Relaxed structures from a DFT study of interstitial Ni in LiTaO3 (R3c)

They can include metastable forms and reference structures, such as a clean host or a free molecule. Learned potentials proposed many of the starting structures, and made any amorphous part.

A periodic cell (Li38NiO114Ta38, charge +2, atomic moments summing to 1.9 μB), relaxed in r2SCAN:
191
Lattice="7.706 10.3812 4.6005 12.8434 -1.483 -4.6005 -5.1374 11.8642 -4.6005" pbc="T T T"
Li 7.71 10.379 -9.166
O 8.352 8.951 -7.529
O 6.149 10.547 -7.523
O 8.639 11.67 -7.519
Li 5.157 8.9 -6.877
Li 10.27 8.896 -6.87
Li 7.704 13.353 -6.865
Ta 10.279 5.923 -6.18
Ta 2.574 10.411 -6.17
Ta 7.732 10.404 -6.197
Ta 10.267 14.83 -6.173
O 12.225 3.024 -5.228
O 9.283 4.605 -5.215
O 6.806 5.723 -5.214
O 11.934 5.728 -5.219
O 4.513 7.464 -5.23
O 9.64 7.46 -5.22
O 1.562 9.073 -5.229
O 6.72 9.06 -5.229
O 11.842 9.057 -5.228
O -0.924 10.186 -5.23
O 4.229 10.19 -5.226
O 9.363 10.169 -5.221
O 1.924 11.93 -5.215
O 7.073 11.915 -5.222
O 12.204 11.911 -5.224
O 4.138 13.507 -5.214
O 9.28 13.521 -5.221
O 6.792 14.621 -5.224
O 11.928 14.63 -5.24
O 9.653 16.362 -5.179
O 11.837 17.972 -5.178
Li 2.571 7.417 -4.864
Li 10.275 2.953 -4.57
Li 7.726 7.408 -4.574
Li 12.83 7.422 -4.605
Li 0.003 11.88 -4.573
Li 5.145 11.873 -4.563
Li 10.278 11.865 -4.566
Li 7.717 16.316 -4.57
Li 12.842 16.317 -4.569
Ta 10.276 0 -3.88
Ta 7.72 4.444 -3.871
Ta 12.813 4.413 -3.901
Ta -0.043 8.94 -3.927
Ta 5.2 8.918 -3.928
Ta 10.289 8.882 -3.89
Ta 7.703 13.349 -3.87
Ta 12.848 13.35 -3.88
Ta -2.557 13.366 -3.89
Ta 2.57 13.36 -3.871
Ta 15.417 17.79 -3.87
Ta 10.278 17.797 -3.78
O 3.268 5.965 -2.975
O 0.969 7.541 -2.974
O 3.482 8.745 -2.974
O 8.63 -0.203 -2.923
O 5.785 1.533 -2.916
O 10.921 1.538 -2.932
O 3.576 3.123 -2.923
O 8.722 3.125 -2.917
O 13.85 3.135 -2.923
O 6.069 4.239 -2.917
O 11.209 4.26 -2.915
O 8.353 5.983 -2.917
O 13.616 5.967 -2.942
O 6.134 7.583 -2.918
O 11.309 7.558 -2.937
O -1.648 8.693 -2.925
O 8.634 8.689 -2.926
O 13.775 8.688 -2.924
O 0.646 10.419 -2.92
O 5.788 10.433 -2.926
O 10.928 10.416 -2.919
O 16.068 10.412 -2.916
O -1.562 12.03 -2.923
O 3.574 12.034 -2.915
O 8.717 12.025 -2.927
O 13.856 12.024 -2.93
O 0.923 13.14 -2.916
O 6.06 13.141 -2.916
O 11.201 13.134 -2.924
O 16.331 13.133 -2.918
O -1.918 14.912 -2.939
O 3.213 14.889 -2.919
O 8.346 14.883 -2.92
O 13.494 14.879 -2.924
O 0.986 16.476 -2.913
O 6.142 16.472 -2.922
O 11.274 16.46 -2.879
O 16.42 16.473 -2.914
O 3.489 17.587 -2.931
O 8.622 17.604 -2.879
O 13.769 17.583 -2.919
O 10.939 19.327 -2.878
Li 7.711 1.49 -2.265
Li -0.022 5.909 -2.287
Li 5.179 5.919 -2.303
Li 10.28 5.936 -2.26
Li 2.563 10.42 -2.305
Li 7.712 10.388 -2.269
Li 12.854 10.381 -2.264
Li -0.002 14.83 -2.259
Li 5.134 14.827 -2.264
Li 10.272 14.814 -2.277
Li 15.42 14.824 -2.265
Li 7.698 19.292 -2.276
Ta 2.574 7.415 -1.884
Li 15.427 5.931 -1.743
Ta 0.009 2.942 -1.595
Ta 5.147 2.97 -1.579
Ta 10.275 2.956 -1.567
Ta 7.727 7.431 -1.596
Ta 12.854 7.424 -1.572
Ta 17.991 7.405 -1.572
Ta 10.289 11.833 -1.596
Ta -0.02 11.871 -1.595
Ta 5.133 11.867 -1.578
Ta 15.409 11.871 -1.567
Ta 2.583 16.315 -1.566
Ta 7.684 16.299 -1.568
Ta 12.871 16.297 -1.568
Ta 5.11 20.769 -1.596
O 1.932 0.057 -0.621
O 4.14 1.65 -0.618
O 1.655 2.758 -0.629
O 6.789 2.77 -0.615
O 4.491 4.503 -0.618
O 9.639 4.498 -0.625
O 1.619 6.138 -0.618
O 6.688 6.107 -0.627
O 11.85 6.088 -0.638
O 4.154 7.231 -0.615
O 9.356 7.21 -0.623
O 14.488 7.194 -0.579
O 1.942 8.88 -0.616
O 12.214 8.937 -0.622
O 17.334 8.945 -0.64
O 7.067 8.951 -0.63
O 4.138 10.533 -0.616
O 9.268 10.54 -0.619
O 14.408 10.541 -0.623
O 19.553 10.542 -0.621
O 1.649 11.635 -0.628
O 6.783 11.656 -0.619
O 11.925 11.651 -0.622
O 17.061 11.653 -0.625
O 4.489 13.393 -0.616
O 9.63 13.385 -0.63
O 14.773 13.396 -0.615
O 1.568 14.996 -0.623
O 6.697 14.977 -0.612
O 11.854 14.976 -0.624
O 4.221 16.107 -0.614
O 9.35 16.093 -0.629
O 7.05 17.846 -0.626
O 1.931 17.851 -0.624
O 4.135 19.445 -0.62
O 1.639 20.554 -0.622
Li 2.576 4.431 -0.011
Li 7.722 4.452 0.03
Li 5.156 8.908 -0.006
Li 10.281 8.898 0.035
Li 15.415 8.893 0.023
Li 7.697 13.337 0.027
Li 12.854 13.339 0.037
Li 2.564 13.356 0.03
Li 5.132 17.794 0.036
Ta 5.187 5.921 0.699
Ta 10.278 5.93 0.721
Ni 2.57 7.416 0.668
Ta 2.557 10.426 0.698
Ta 7.689 10.379 0.71
Ta 12.851 10.385 0.73
Ta 5.132 14.823 0.73
Ta 10.264 14.769 0.673
O 3.442 5.845 1.66
O 5.778 7.461 1.675
O 10.915 7.466 1.675
O 3.498 8.955 1.662
O 8.697 9.062 1.684
O 13.857 9.064 1.682
O 6.032 10.161 1.662
O 11.196 10.171 1.673
O 8.349 11.911 1.674
O 6.146 13.507 1.686
O 8.642 14.629 1.682
O 5.779 16.357 1.684
Li 7.707 7.408 2.336
Li 5.142 11.859 2.34
Li 10.282 11.857 2.331

A periodic cell (Li38NiO114Ta38, charge +4), relaxed in r2SCAN:
191
Lattice="7.706 10.3812 4.6005 12.8434 -1.483 -4.6005 -5.1374 11.8642 -4.6005" pbc="T T T"
Li 7.712 10.381 -9.166
O 8.35 8.95 -7.539
O 6.155 10.551 -7.54
O 8.651 11.677 -7.522
Li 5.153 8.905 -6.933
Li 10.252 8.885 -6.893
Li 7.678 13.349 -6.875
Ta 10.292 5.909 -6.19
Ta 2.563 10.416 -6.182
Ta 7.745 10.417 -6.217
Ta 10.229 14.815 -6.173
O 12.277 3.046 -5.252
O 11.912 14.633 -5.267
O 9.294 4.593 -5.218
O 6.81 5.718 -5.225
O 11.958 5.712 -5.237
Li 2.569 7.414 -5.192
O 9.642 7.44 -5.223
O 4.513 7.463 -5.235
O 11.834 9.042 -5.244
O 1.554 9.073 -5.234
O 6.726 9.062 -5.236
O -0.937 10.19 -5.237
O 4.217 10.189 -5.231
O 9.367 10.155 -5.232
O 1.917 11.935 -5.225
O 7.076 11.912 -5.23
O 12.206 11.898 -5.238
O 4.134 13.504 -5.221
O 9.287 13.514 -5.226
O 6.797 14.603 -5.243
O 9.642 16.36 -5.197
O 11.834 17.964 -5.197
Li 10.256 2.914 -4.619
Li 7.74 7.393 -4.619
Li 12.801 7.406 -4.605
Li 0.001 11.902 -4.619
Li 5.13 11.872 -4.579
Li 10.272 11.856 -4.565
Li 7.7 16.305 -4.582
Li 12.851 16.31 -4.581
Ta 5.228 8.927 -3.971
Ta -0.073 8.959 -3.972
Ta 10.271 -0.005 -3.898
Ta 7.737 4.443 -3.885
Ta 12.784 4.386 -3.916
Ta 10.301 8.864 -3.914
Ta 7.681 13.343 -3.868
Ta -2.555 13.385 -3.914
Ta 2.557 13.373 -3.885
Ta 12.842 13.351 -3.898
Ta 15.427 17.774 -3.867
Ta 10.274 17.794 -3.808
O 10.914 1.547 -2.962
O 3.304 5.944 -2.965
O 13.759 5.943 -3.02
O 0.929 7.512 -2.965
O 11.338 7.532 -2.972
O 3.473 8.786 -2.964
O 13.866 12.018 -2.963
O -1.918 14.949 -2.972
O 3.476 17.573 -2.963
O 8.626 -0.214 -2.939
O 5.786 1.535 -2.913
O 3.58 3.122 -2.934
O 8.733 3.124 -2.93
O 13.841 3.123 -2.934
O 6.079 4.224 -2.931
O 11.229 4.287 -2.898
O 8.34 5.982 -2.916
O 6.109 7.588 -2.922
O -1.654 8.683 -2.934
O 8.633 8.686 -2.942
O 13.766 8.696 -2.933
O 0.646 10.393 -2.923
O 5.779 10.436 -2.934
O 10.925 10.395 -2.922
O 16.079 10.378 -2.903
O -1.565 12.031 -2.942
O 3.576 12.047 -2.931
O 8.716 12.02 -2.94
O 0.924 13.127 -2.914
O 6.052 13.139 -2.912
O 11.199 13.12 -2.94
O 16.32 13.118 -2.931
O 3.202 14.898 -2.932
O 8.341 14.878 -2.934
O 13.483 14.881 -2.94
O 0.95 16.476 -2.902
O 6.146 16.473 -2.94
O 11.263 16.469 -2.876
O 16.418 16.465 -2.912
O 8.632 17.602 -2.876
O 13.767 17.58 -2.934
O 10.928 19.314 -2.876
Li -0.098 5.873 -2.391
Li 5.235 5.874 -2.392
Li 2.567 10.492 -2.393
Li 7.714 1.491 -2.285
Li 7.707 10.405 -2.293
Li 12.859 10.401 -2.275
Li 5.125 14.83 -2.287
Li 10.273 14.81 -2.334
Li 15.417 14.816 -2.284
Li 7.69 19.288 -2.333
Li 10.283 5.939 -2.248
Li -0.012 14.831 -2.249
Ta 2.569 7.413 -2.051
Li 15.413 5.931 -1.774
Ta 0.026 2.917 -1.632
Ta 10.271 2.94 -1.574
Ta 5.147 2.99 -1.59
Ta 18.015 7.38 -1.572
Ta 7.734 7.459 -1.632
Ta 12.855 7.459 -1.573
Ta 10.288 11.809 -1.616
Ta -0.054 11.864 -1.632
Ta 5.11 11.857 -1.589
Ta 15.393 11.878 -1.573
Ta 2.592 16.319 -1.572
Ta 7.678 16.288 -1.581
Ta 12.878 16.299 -1.581
Ta 5.084 20.775 -1.616
O 6.632 6.144 -0.652
O 11.855 6.094 -0.666
O 17.332 8.929 -0.666
O 1.637 11.567 -0.652
O 1.933 0.066 -0.631
O 4.146 1.662 -0.623
O 1.663 2.761 -0.643
O 6.786 2.783 -0.618
O 4.486 4.532 -0.637
O 9.647 4.496 -0.645
O 9.339 7.206 -0.638
O 14.486 7.197 -0.597
O 12.198 8.926 -0.624
O 7.053 8.957 -0.644
O 4.107 10.515 -0.635
O 9.25 10.537 -0.631
O 14.388 10.537 -0.643
O 19.553 10.552 -0.636
O 11.918 11.642 -0.631
O 17.053 11.639 -0.645
O 6.761 11.656 -0.622
O 4.47 13.381 -0.618
O 9.623 13.37 -0.636
O 14.767 13.395 -0.622
O 1.555 15.002 -0.645
O 6.686 14.969 -0.624
O 11.854 14.98 -0.63
O 4.22 16.105 -0.622
O 9.345 16.087 -0.634
O 7.047 17.836 -0.632
O 1.935 17.861 -0.643
O 4.126 19.448 -0.63
O 1.633 20.563 -0.624
O 1.741 6.19 -0.528
O 4.042 7.309 -0.528
O 1.923 8.742 -0.528
Li 2.596 4.415 -0.005
Li 7.761 4.451 0
Li 5.152 8.935 -0.003
Li 10.27 8.9 0.035
Li 15.41 8.903 0.019
Li 7.672 13.325 -0.019
Li 12.856 13.347 0.022
Li 2.537 13.389 0
Li 5.132 17.784 0.022
Ni 2.569 7.413 0.595
Ta 10.256 14.734 0.629
Ta 5.221 5.91 0.684
Ta 10.279 5.928 0.702
Ta 7.664 10.372 0.687
Ta 12.853 10.402 0.732
Ta 2.544 10.461 0.684
Ta 5.119 14.804 0.716
O 3.384 5.977 1.582
O 3.406 8.838 1.581
O 5.992 10.14 1.629
O 5.787 7.456 1.668
O 10.9 7.468 1.66
O 8.678 9.067 1.679
O 13.852 9.064 1.667
O 11.19 10.169 1.661
O 8.343 11.907 1.658
O 6.149 13.513 1.686
O 8.655 14.642 1.679
O 5.758 16.35 1.669
Li 7.717 7.387 2.326
Li 10.296 11.849 2.308
Li 5.14 11.851 2.353

A periodic cell (Li38NiO114Ta38), relaxed in r2SCAN:
191
Lattice="7.706 10.3812 4.6005 12.8434 -1.483 -4.6005 -5.1374 11.8642 -4.6005" pbc="T T T"
Li 7.713 10.385 -9.152
O 8.368 8.944 -7.504
O 6.153 10.552 -7.494
O 8.628 11.66 -7.519
Li 5.143 8.902 -6.899
Li 10.284 8.899 -6.853
Li 7.71 13.352 -6.865
Ta 10.28 5.933 -6.166
Ta 2.555 10.395 -6.188
Ta 7.723 10.398 -6.182
Ta 10.287 14.824 -6.183
O 12.219 3.02 -5.219
O 9.279 4.608 -5.213
O 6.786 5.73 -5.215
O 11.926 5.729 -5.208
O 4.48 7.46 -5.22
O 9.633 7.467 -5.218
O 6.719 9.049 -5.226
O 1.582 9.065 -5.205
O 11.823 9.081 -5.224
O -0.923 10.168 -5.23
O 4.224 10.193 -5.227
O 9.356 10.186 -5.207
O 1.924 11.919 -5.22
O 7.059 11.91 -5.207
O 12.189 11.931 -5.225
O 4.134 13.519 -5.22
O 9.275 13.496 -5.219
O 6.796 14.629 -5.217
O 11.928 14.628 -5.215
O 9.641 16.357 -5.218
O 11.846 17.948 -5.183
Li 10.284 2.958 -4.567
Li 7.719 7.407 -4.559
Li 12.777 7.454 -4.577
Li -0.001 11.855 -4.562
Li 5.133 11.885 -4.569
Li 7.712 16.32 -4.563
Li 12.852 16.309 -4.558
Li 2.556 7.404 -4.529
Li 10.281 11.864 -4.548
Ta 5.142 8.9 -3.961
Ta 10.279 0.002 -3.865
Ta 7.701 4.421 -3.891
Ta 12.84 4.448 -3.872
Ta 0.003 8.911 -3.872
Ta 10.274 8.907 -3.87
Ta -2.563 13.343 -3.885
Ta 12.832 13.34 -3.872
Ta 2.56 13.365 -3.88
Ta 7.729 13.353 -3.885
Ta 10.277 17.795 -3.854
Ta 15.426 17.795 -3.859
O 13.729 8.674 -2.955
O 16.018 10.445 -2.966
O 0.63 10.472 -2.959
O 8.629 -0.192 -2.904
O 5.794 1.522 -2.929
O 10.932 1.549 -2.913
O 3.574 3.127 -2.916
O 8.713 3.126 -2.915
O 13.848 3.125 -2.915
O 6.053 4.243 -2.923
O 11.195 4.25 -2.92
O 3.165 6.008 -2.914
O 8.343 5.977 -2.928
O 13.492 5.967 -2.894
O 1.019 7.596 -2.913
O 6.129 7.618 -2.885
O 11.265 7.569 -2.921
O -1.639 8.697 -2.908
O 3.553 8.717 -2.854
O 8.628 8.687 -2.919
O 5.769 10.382 -2.863
O 10.916 10.433 -2.911
O -1.575 12.024 -2.923
O 3.579 12.04 -2.947
O 8.706 12.026 -2.909
O 13.829 12.034 -2.904
O 6.059 13.148 -2.935
O 11.19 13.145 -2.913
O 0.916 13.16 -2.923
O 16.341 13.15 -2.912
O -1.922 14.86 -2.914
O 3.229 14.881 -2.915
O 8.355 14.878 -2.915
O 13.486 14.882 -2.913
O 1.025 16.424 -2.904
O 6.148 16.472 -2.915
O 11.273 16.463 -2.903
O 16.426 16.463 -2.91
O 3.497 17.584 -2.913
O 8.626 17.588 -2.906
O 13.772 17.59 -2.908
O 10.922 19.328 -2.908
O 16.279 7.756 -2.611
Li 7.716 1.486 -2.261
Li 0.025 5.943 -2.289
Li 5.091 5.946 -2.336
Li 10.278 5.926 -2.264
Li 2.553 10.421 -2.314
Li 7.726 10.374 -2.264
Li 12.841 10.373 -2.277
Li 5.147 14.844 -2.26
Li 15.415 14.821 -2.257
Li 7.703 19.275 -2.257
Li -0.002 14.816 -2.238
Li 10.272 14.823 -2.245
Li 15.338 5.862 -2.125
Ta 5.144 2.931 -1.603
Ta 0.006 2.957 -1.576
Ta 10.286 2.965 -1.576
Ta 7.737 7.385 -1.584
Ta 12.846 7.42 -1.591
Ta 15.423 11.825 -1.604
Ta 0 11.874 -1.577
Ta 5.14 11.924 -1.595
Ta 10.263 11.865 -1.555
Ta 2.594 16.308 -1.553
Ta 7.708 16.311 -1.566
Ta 12.849 16.293 -1.583
Ta 5.133 20.759 -1.58
Ta 18.009 7.405 -1.537
Ta 2.539 7.503 -1.514
Li 5.232 9.023 -1.241
O 4.333 7.117 -0.799
O 1.705 9.1 -0.781
O 4.093 10.594 -0.684
O 1.92 0.046 -0.625
O 4.139 1.624 -0.628
O 1.66 2.761 -0.626
O 6.794 2.764 -0.632
O 4.492 4.451 -0.608
O 9.641 4.505 -0.623
O 1.594 6.134 -0.585
O 6.756 6.063 -0.582
O 11.838 6.097 -0.62
O 9.369 7.216 -0.618
O 14.468 7.195 -0.592
O 7.074 8.939 -0.641
O 12.196 8.951 -0.624
O 9.262 10.549 -0.605
O 14.416 10.523 -0.621
O 19.562 10.554 -0.591
O 17.065 11.641 -0.625
O 1.629 11.718 -0.614
O 6.76 11.655 -0.6
O 11.925 11.656 -0.613
O 4.49 13.427 -0.622
O 9.633 13.4 -0.612
O 14.783 13.383 -0.623
O 1.58 14.996 -0.597
O 6.711 14.984 -0.61
O 11.847 14.996 -0.6
O 4.24 16.12 -0.608
O 9.357 16.103 -0.619
O 1.935 17.846 -0.616
O 7.071 17.845 -0.61
O 4.142 19.435 -0.61
O 1.676 20.56 -0.579
O 17.386 8.937 -0.535
Li 7.748 4.424 0.048
Li 2.571 4.452 0.04
Li 10.269 8.907 0.04
Li 15.442 8.883 -0.004
Li 12.849 13.341 0.025
Li 5.152 17.803 0.05
Li 7.714 13.337 0.051
Li 2.574 13.35 0.055
Ta 2.539 10.335 0.648
Ta 5.181 5.826 0.691
Ta 10.286 5.928 0.725
Ni 4.079 8.163 0.677
Ta 7.662 10.361 0.734
Ta 12.839 10.37 0.709
Ta 5.148 14.838 0.744
Ta 10.276 14.855 0.746
O 3.508 5.666 1.668
O 5.735 7.415 1.731
O 10.921 7.463 1.682
O 8.698 9.048 1.68
O 13.844 9.055 1.689
O 11.196 10.171 1.675
O 8.336 11.902 1.679
O 6.134 13.503 1.694
O 8.623 14.624 1.684
O 5.802 16.368 1.688
O 6.066 10.187 1.757
Li 5.103 11.852 2.328
Li 10.264 11.858 2.322
Li 7.707 7.405 2.357

A periodic cell (Li38NiO114Ta38, charge +1, atomic moments summing to 1 μB), relaxed in r2SCAN:
191
Lattice="7.706 10.3812 4.6005 12.8434 -1.483 -4.6005 -5.1374 11.8642 -4.6005" pbc="T T T"
Li 7.713 10.38 -9.153
O 8.35 8.944 -7.514
O 6.142 10.542 -7.511
O 8.63 11.659 -7.515
Li 5.152 8.893 -6.854
Li 10.269 8.9 -6.864
Li 7.706 13.348 -6.867
Ta 10.27 5.925 -6.182
Ta 2.567 10.404 -6.168
Ta 7.708 10.382 -6.174
Ta 10.265 14.832 -6.182
O 12.155 2.983 -5.22
O 9.273 4.606 -5.216
O 6.796 5.723 -5.215
O 11.92 5.736 -5.22
O 4.502 7.458 -5.231
O 9.629 7.459 -5.22
O 1.552 9.072 -5.231
O 6.7 9.059 -5.216
O 11.837 9.059 -5.228
O -0.926 10.185 -5.234
O 4.212 10.182 -5.211
O 9.356 10.169 -5.215
O 1.916 11.929 -5.218
O 7.066 11.914 -5.217
O 12.196 11.915 -5.228
O 4.137 13.512 -5.214
O 9.272 13.521 -5.226
O 6.791 14.622 -5.221
O 11.923 14.633 -5.244
O 9.649 16.361 -5.183
O 11.839 17.969 -5.173
Li 2.568 7.43 -4.704
Li 10.255 2.955 -4.56
Li 7.707 7.414 -4.567
Li 12.821 7.43 -4.596
Li -0.005 11.876 -4.569
Li 5.139 11.865 -4.562
Li 10.272 11.864 -4.571
Li 7.712 16.313 -4.569
Li 12.849 16.314 -4.567
Ta 10.275 -0.003 -3.872
Ta 7.71 4.442 -3.873
Ta 12.836 4.416 -3.932
Ta -0.038 8.929 -3.913
Ta 5.137 8.894 -3.885
Ta 10.281 8.885 -3.888
Ta 7.7 13.347 -3.873
Ta 12.839 13.348 -3.884
Ta -2.573 13.355 -3.881
Ta 2.568 13.354 -3.874
Ta 15.412 17.794 -3.87
Ta 10.274 17.793 -3.78
O 3.253 5.942 -2.957
O 13.594 5.965 -2.969
O 0.964 7.562 -2.971
O 3.466 8.675 -2.957
O 8.626 -0.203 -2.913
O 5.781 1.53 -2.918
O 10.922 1.531 -2.921
O 3.57 3.111 -2.924
O 8.717 3.123 -2.921
O 13.854 3.132 -2.939
O 6.06 4.239 -2.917
O 11.22 4.241 -2.929
O 8.35 5.978 -2.918
O 6.137 7.574 -2.918
O 11.3 7.557 -2.936
O -1.661 8.696 -2.926
O 8.632 8.688 -2.921
O 13.768 8.685 -2.924
O 0.639 10.425 -2.922
O 5.77 10.423 -2.917
O 10.927 10.416 -2.923
O 16.05 10.441 -2.928
O -1.568 12.029 -2.923
O 3.565 12.026 -2.915
O 8.711 12.02 -2.929
O 13.841 12.03 -2.924
O 0.918 13.144 -2.92
O 6.055 13.136 -2.916
O 11.192 13.134 -2.932
O 16.323 13.144 -2.918
O -1.925 14.903 -2.939
O 3.207 14.888 -2.923
O 8.343 14.88 -2.918
O 13.487 14.881 -2.929
O 0.98 16.482 -2.915
O 6.138 16.469 -2.923
O 11.265 16.451 -2.883
O 16.414 16.467 -2.918
O 3.486 17.586 -2.933
O 8.614 17.603 -2.885
O 13.763 17.579 -2.92
O 10.936 19.325 -2.88
Li 7.706 1.489 -2.262
Li -0.025 5.894 -2.312
Li 5.154 5.922 -2.276
Li 10.283 5.924 -2.273
Li 2.566 10.368 -2.277
Li 7.7 10.38 -2.271
Li 12.85 10.379 -2.266
Li -0.007 14.831 -2.266
Li 5.129 14.826 -2.265
Li 10.265 14.81 -2.268
Li 15.41 14.827 -2.263
Li 7.697 19.291 -2.269
Li 15.437 5.929 -1.753
Ta 2.51 7.332 -1.748
Ta -0.013 2.947 -1.586
Ta 5.136 2.969 -1.577
Ta 10.282 2.961 -1.578
Ta 7.718 7.423 -1.592
Ta 12.85 7.413 -1.58
Ta 17.993 7.418 -1.554
Ta 10.281 11.838 -1.595
Ta -0.01 11.871 -1.59
Ta 5.13 11.86 -1.579
Ta 15.409 11.866 -1.573
Ta 2.574 16.315 -1.572
Ta 7.685 16.3 -1.565
Ta 12.859 16.294 -1.567
Ta 5.115 20.761 -1.591
O 1.47 5.953 -0.813
O 1.927 0.048 -0.621
O 4.132 1.65 -0.618
O 1.636 2.746 -0.628
O 6.782 2.767 -0.618
O 4.482 4.506 -0.622
O 9.637 4.499 -0.632
O 6.687 6.102 -0.621
O 11.849 6.079 -0.641
O 4.178 7.236 -0.618
O 9.355 7.206 -0.625
O 14.487 7.184 -0.59
O 1.922 8.906 -0.622
O 7.065 8.944 -0.626
O 12.213 8.928 -0.625
O 17.337 8.948 -0.606
O 4.13 10.528 -0.617
O 9.271 10.534 -0.624
O 14.404 10.539 -0.625
O 19.543 10.525 -0.621
O 11.923 11.647 -0.626
O 1.644 11.655 -0.625
O 6.779 11.65 -0.621
O 17.053 11.652 -0.617
O 4.484 13.39 -0.62
O 9.63 13.383 -0.64
O 14.766 13.397 -0.617
O 1.563 14.994 -0.626
O 6.692 14.977 -0.615
O 11.847 14.968 -0.626
O 4.214 16.104 -0.619
O 9.345 16.097 -0.622
O 7.042 17.843 -0.626
O 1.927 17.851 -0.626
O 4.137 19.437 -0.618
O 1.662 20.56 -0.609
Li 2.553 4.418 -0.026
Li 7.714 4.45 0.028
Li 5.161 8.914 0.009
Li 10.279 8.892 0.033
Li 15.406 8.895 0.02
Li 7.699 13.333 0.029
Li 12.848 13.334 0.037
Li 2.56 13.356 0.034
Li 5.128 17.788 0.038
Ta 5.164 5.933 0.706
Ta 10.275 5.927 0.717
Ni 2.604 7.493 0.689
Ta 2.56 10.411 0.707
Ta 7.699 10.376 0.718
Ta 12.845 10.383 0.727
Ta 5.126 14.819 0.728
Ta 10.261 14.779 0.688
O 3.428 5.824 1.65
O 5.767 7.464 1.688
O 10.917 7.461 1.671
O 8.703 9.049 1.678
O 3.569 9.096 1.742
O 13.853 9.06 1.676
O 6.059 10.167 1.685
O 11.193 10.169 1.67
O 8.347 11.901 1.677
O 6.127 13.492 1.679
O 8.617 14.591 1.65
O 5.776 16.355 1.679
Li 7.703 7.408 2.339
Li 5.127 11.854 2.342
Li 10.272 11.855 2.336
